Relaxed structures: UCoGa5

In UCoGa5, one Co atom in 4 was replaced by Ni or Ir. All runs used one cell of 28 atoms, in which the atoms and the lattice relaxed.

UCoGa5 (P4/mmm), relaxed in r2SCAN (our DFT code):
{"group": "P4/mmm", "cell": {"a": 4.202, "c": 6.627}, "sites": [["Co", "1b", 0, 0, 0.5], ["Ga", "1c", 0.5, 0.5, 0], ["Ga", "4i", 0, 0.5, 0.3076], ["U", "1a", 0, 0, 0]]}

UCoGa5 (P4/mmm), relaxed in HSE06 (our DFT code):
{"group": "P4/mmm", "cell": {"a": 4.192, "c": 6.619}, "sites": [["Co", "1b", 0, 0, 0.5], ["Ga", "1c", 0.5, 0.5, 0], ["Ga", "4i", 0, 0.5, 0.3069], ["U", "1a", 0, 0, 0]]}

UCoGa5 (P4/mmm), relaxed in HSEsol (our DFT code):
{"group": "P4/mmm", "cell": {"a": 4.151, "c": 6.559}, "sites": [["Co", "1b", 0, 0, 0.5], ["Ga", "1c", 0.5, 0.5, 0], ["Ga", "4i", 0, 0.5, 0.3071], ["U", "1a", 0, 0, 0]]}

Ni substituting for Co in UCoGa5 (P4/mmm), 1 in 4, relaxed in r2SCAN (our DFT code):
{"group": "I4/mmm", "cell": {"a": 8.405, "c": 13.291}, "sites": [["Co", "2a", 0, 0, 0], ["Co", "4c", 0, 0.5, 0], ["Ga", "8f", 0.25, 0.25, 0.25], ["Ga", "16n", 0, 0.2498, 0.0963], ["Ga", "16n", 0, 0.2514, 0.4033], ["Ni", "2b", 0, 0, 0.5], ["U", "4d", 0, 0.5, 0.25], ["U", "4e", 0, 0, 0.2496]]}

Ni substituting for Co in UCoGa5 (P4/mmm), 1 in 4, relaxed in PBEsol (VASP):
{"group": "I4/mmm", "cell": {"a": 8.353, "c": 13.212}, "sites": [["Co", "2a", 0, 0, 0], ["Co", "4c", 0, 0.5, 0], ["Ga", "8f", 0.25, 0.25, 0.25], ["Ga", "16n", 0, 0.2499, 0.097], ["Ga", "16n", 0, 0.2514, 0.4026], ["Ni", "2b", 0, 0, 0.5], ["U", "4d", 0, 0.5, 0.25], ["U", "4e", 0, 0, 0.2497]]}

Ni substituting for Co in UCoGa5 (P4/mmm), 1 in 4, relaxed in LDA (our DFT code):
{"group": "I4/mmm", "cell": {"a": 8.279, "c": 13.098}, "sites": [["Co", "2a", 0, 0, 0], ["Co", "4c", 0, 0.5, 0], ["Ga", "8f", 0.25, 0.25, 0.25], ["Ga", "16n", 0, 0.2498, 0.0968], ["Ga", "16n", 0, 0.2514, 0.4028], ["Ni", "2b", 0, 0, 0.5], ["U", "4d", 0, 0.5, 0.25], ["U", "4e", 0, 0, 0.2497]]}

Ni substituting for Co in UCoGa5 (P4/mmm), 1 in 4, relaxed in HSE06 (our DFT code):
{"group": "I4/mmm", "cell": {"a": 8.384, "c": 13.343}, "sites": [["Co", "2a", 0, 0, 0], ["Co", "4c", 0, 0.5, 0], ["Ga", "8f", 0.25, 0.25, 0.25], ["Ga", "16n", 0, 0.2512, 0.0961], ["Ga", "16n", 0, 0.2524, 0.4033], ["Ni", "2b", 0, 0, 0.5], ["U", "4d", 0, 0.5, 0.25], ["U", "4e", 0, 0, 0.2495]]}

Ni substituting for Co in UCoGa5 (P4/mmm), 1 in 4, relaxed in HSEsol (our DFT code):
{"group": "I4/mmm", "cell": {"a": 8.301, "c": 13.179}, "sites": [["Co", "2a", 0, 0, 0], ["Co", "4c", 0, 0.5, 0], ["Ga", "8f", 0.25, 0.25, 0.25], ["Ga", "16n", 0, 0.2504, 0.0964], ["Ga", "16n", 0, 0.252, 0.4032], ["Ni", "2b", 0, 0, 0.5], ["U", "4d", 0, 0.5, 0.25], ["U", "4e", 0, 0, 0.2494]]}

Ir substituting for Co in UCoGa5 (P4/mmm), 1 in 4, relaxed in r2SCAN (our DFT code):
{"group": "I4/mmm", "cell": {"a": 8.462, "c": 13.278}, "sites": [["Co", "2a", 0, 0, 0], ["Co", "4c", 0, 0.5, 0], ["Ga", "8f", 0.25, 0.25, 0.25], ["Ga", "16n", 0, 0.2493, 0.0962], ["Ga", "16n", 0, 0.2571, 0.4016], ["Ir", "2b", 0, 0, 0.5], ["U", "4d", 0, 0.5, 0.25], ["U", "4e", 0, 0, 0.2507]]}

Ir substituting for Co in UCoGa5 (P4/mmm), 1 in 4, relaxed in PBEsol (VASP):
{"group": "I4/mmm", "cell": {"a": 8.408, "c": 13.209}, "sites": [["Co", "2a", 0, 0, 0], ["Co", "4c", 0, 0.5, 0], ["Ga", "8f", 0.25, 0.25, 0.25], ["Ga", "16n", 0, 0.2491, 0.0969], ["Ga", "16n", 0, 0.2573, 0.4007], ["Ir", "2b", 0, 0, 0.5], ["U", "4d", 0, 0.5, 0.25], ["U", "4e", 0, 0, 0.2511]]}

Ir substituting for Co in UCoGa5 (P4/mmm), 1 in 4, relaxed in LDA (our DFT code):
{"group": "I4/mmm", "cell": {"a": 8.337, "c": 13.1}, "sites": [["Co", "2a", 0, 0, 0], ["Co", "4c", 0, 0.5, 0], ["Ga", "8f", 0.25, 0.25, 0.25], ["Ga", "16n", 0, 0.2491, 0.0967], ["Ga", "16n", 0, 0.2576, 0.4008], ["Ir", "2b", 0, 0, 0.5], ["U", "4d", 0, 0.5, 0.25], ["U", "4e", 0, 0, 0.2511]]}

Ir substituting for Co in UCoGa5 (P4/mmm), 1 in 4, relaxed in HSE06 (our DFT code):
{"group": "I4/mmm", "cell": {"a": 8.44, "c": 13.281}, "sites": [["Co", "2a", 0, 0, 0], ["Co", "4c", 0, 0.5, 0], ["Ga", "8f", 0.25, 0.25, 0.25], ["Ga", "16n", 0, 0.25, 0.0964], ["Ga", "16n", 0, 0.2577, 0.4015], ["Ir", "2b", 0, 0, 0.5], ["U", "4d", 0, 0.5, 0.25], ["U", "4e", 0, 0, 0.2509]]}

Ir substituting for Co in UCoGa5 (P4/mmm), 1 in 4, relaxed in HSEsol (our DFT code):
{"group": "I4/mmm", "cell": {"a": 8.362, "c": 13.15}, "sites": [["Co", "2a", 0, 0, 0], ["Co", "4c", 0, 0.5, 0], ["Ga", "8f", 0.25, 0.25, 0.25], ["Ga", "16n", 0, 0.2496, 0.0965], ["Ga", "16n", 0, 0.2578, 0.4013], ["Ir", "2b", 0, 0, 0.5], ["U", "4d", 0, 0.5, 0.25], ["U", "4e", 0, 0, 0.2511]]}
